Relaxed structures: ZnN2O6

One point defect at a time was put into ZnN2O6: N vacancy; O vacancy; Zn vacancy. The perfect cell has 36 atoms. Its lattice was held, and the atoms relaxed.

ZnN2O6 (Pa-3), relaxed in r2SCAN (VASP):
{"group": "Pa-3", "cell": {"a": 7.49}, "sites": [["N", "8c", 0.177, 0.177, 0.177], ["O", "24d", 0.0557, 0.2073, 0.6831], ["Zn", "4b", 0, 0, 0.5]]}

A neutral O vacancy in ZnN2O6 (Pa-3), 36-atom cell, relaxed in r2SCAN (VASP):
35
Lattice="7.49 0 0 0 7.49 0 0 0 7.49" pbc="T T T"
Zn 3.637 7.329 0.142
O 2.285 1.374 0.346
O 1.541 5.016 0.473
N 1.381 1.338 1.236
O 0.452 2.169 1.215
N 2.376 4.961 1.399
O 3.321 5.804 1.449
O 5.065 0.37 1.572
O 6.15 4.19 1.561
O 1.436 0.461 2.135
O 2.304 4.087 2.299
N 5.077 1.329 2.388
O 4.165 2.189 2.362
N 6.201 5.085 2.436
O 7.107 5.962 2.392
O 6.009 1.426 3.225
O 5.347 5.114 3.358
Zn 0.019 0.033 3.719
Zn 3.802 3.713 3.779
O 1.621 6.218 4.165
O 2.309 2.261 4.299
O 0.415 1.551 5.113
N 1.347 2.397 5.092
O 3.341 5.31 5.133
N 2.491 6.224 5.067
O 5.087 3.289 5.318
O 6.045 7.145 5.27
O 1.312 3.378 5.878
O 2.504 7.163 5.917
O 7.083 5.429 6.115
N 6.132 6.254 6.148
N 4.91 2.401 6.196
O 5.785 2.402 7.104
O 5.275 6.169 7.066
Zn 7.33 3.725 7.331

A neutral O vacancy in ZnN2O6 (Pa-3), 36-atom cell, relaxed in PBEsol (VASP):
35
Lattice="7.4946 0 0 0 7.4946 0 0 0 7.4946" pbc="T T T"
Zn 3.616 7.305 0.139
O 2.272 1.351 0.344
O 1.552 5.017 0.476
N 1.372 1.327 1.242
O 0.452 2.17 1.227
N 2.385 4.958 1.406
O 5.065 0.376 1.546
O 3.334 5.801 1.46
O 6.162 4.185 1.57
O 1.425 0.449 2.145
O 2.308 4.084 2.307
N 5.067 1.325 2.377
O 4.155 2.189 2.352
N 6.207 5.089 2.441
O 7.112 5.97 2.393
O 5.991 1.413 3.228
O 5.347 5.123 3.359
Zn 0.005 0.036 3.726
Zn 3.81 3.708 3.783
O 1.614 6.22 4.162
O 2.314 2.264 4.3
O 0.405 1.568 5.103
N 1.35 2.404 5.093
O 3.343 5.316 5.13
N 2.487 6.228 5.064
O 5.113 3.317 5.31
O 6.054 7.153 5.283
O 1.326 3.378 5.893
O 2.497 7.17 5.916
O 7.108 5.447 6.138
N 4.931 2.427 6.188
N 6.143 6.26 6.162
O 5.801 2.423 7.102
O 5.275 6.16 7.069
Zn 7.345 3.739 7.342

A neutral Zn vacancy in ZnN2O6 (Pa-3), 36-atom cell, spin-polarized, relaxed in r2SCAN (VASP):
{"group": "R-3", "cell": {"a": 10.592, "c": 12.973}, "sites": [["N", "6c", 0, 0, 0.1826], ["N", "18f", 0.043, 0.5924, 0.2794], ["O", "18f", 0.0071, 0.8852, 0.1827], ["O", "18f", 0.0075, 0.634, 0.1985], ["O", "18f", 0.0409, 0.4412, 0.6428], ["O", "18f", 0.0818, 0.9029, 0.6142], ["Zn", "9d", 0, 0.5, 0.5]]}

A neutral Zn vacancy in ZnN2O6 (Pa-3), 36-atom cell, spin-polarized, relaxed in PBEsol (VASP):
{"group": "R-3", "cell": {"a": 10.599, "c": 12.981}, "sites": [["N", "6c", 0, 0, 0.1831], ["N", "18f", 0.0415, 0.5919, 0.2803], ["O", "18f", 0.0062, 0.6332, 0.199], ["O", "18f", 0.0073, 0.8852, 0.1834], ["O", "18f", 0.0424, 0.4403, 0.6418], ["O", "18f", 0.0834, 0.9024, 0.6152], ["Zn", "9d", 0, 0.5, 0.5]]}
